Crystal record: NbMoW12Al2 (C2/m)

This crystal was built from TaW6Al (R-3m; itself made from TaW3 by substitution) by replacing Ta by Mo, then replacing 50% of the Mo by Nb in an ordered pattern.

r2SCAN: meta-GGA DFT (our DFT code), gave the structure
HSE06: hybrid DFT (our DFT code), relaxed for itself
PBEsol: plane-wave DFT (our DFT code), relaxed for itself
PET-MAD-S 1.6: machine-learned potential, relaxed for itself

Computing times, on virtual CPUs of a shared AMD EPYC server
Method | k-points | One run
r2SCAN (our DFT code) | 7×7×4 | 2.4 min on 2 CPUs
r2SCAN (VASP) | 7×7×4 | not given
PBEsol (our DFT code) | 7×7×4 | 1.9 min on 1 CPU
MS-B86bl (VASP) | 7×7×4 | not given
r2SCAN+SOC (our DFT code) | 7×7×4 | 1.8 min on 6 CPUs
HSE06 (our DFT code) | 7×7×4 | 77 s on 12 CPUs
HISS (our DFT code) | 7×7×4 | 98 s on 12 CPUs
PET-MAD-S 1.6 | n/a | under 1 s on 1 CPU
One run is the wall time to compute the 16-atom cell from scratch, at fixed geometry with those k-points, plus any analysis of its bands, orbitals and charges, which differs between methods.

HSE06 tends to make a metal's bands too wide and its moments too large, so a GGA is often nearer to measurement. The density of states is a broadened average over interpolated bands, and can be 20% or more from the value at the Fermi level itself.

The crystal is monoclinic, C2/m (No. 12), with a = 14.829 Å, b = 4.476 Å, c = 7.756 Å, β = 100.0°. Its sites are Al 4i (0.2499, 0, 0.250); Nb 2c (0, 0, 1/2); Mo 2b (0, 1/2, 0); W 4i (0.1849, 0, 0.562), 4i (0.6840, 0, 0.062), 4i (0.4392, 0, 0.311), 4i (0.0607, 0, 0.185), 4i (0.3703, 0, 0.624), 4i (0.8705, 0, 0.123).

At 0 K, PBEsol finds no imaginary vibration at the zone centre. In r2SCAN it is unstable against its elements.

Property | r2SCAN | HSE06 | PBEsol | PET-MAD-S 1.6
Formation energy (eV/atom) | 0.021 | 0.030 | 0.027 | 0.018
Volume per atom (Å³) | 15.84 | 15.74 | 15.62 | 15.89
Bulk modulus (GPa) | n/a | n/a | 277 | 222
Density of states within 0.4 eV of E_F (states/eV per atom) | 0.55 | 0.44 | 0.60 | n/a
Shear modulus (GPa) | n/a | n/a | 112 | 106
Debye temperature from elasticity (K) | n/a | n/a | 350 | 340

It has no band gap in r2SCAN, and the states at the Fermi level are mainly W d. It has none in HSE06 or HISS either.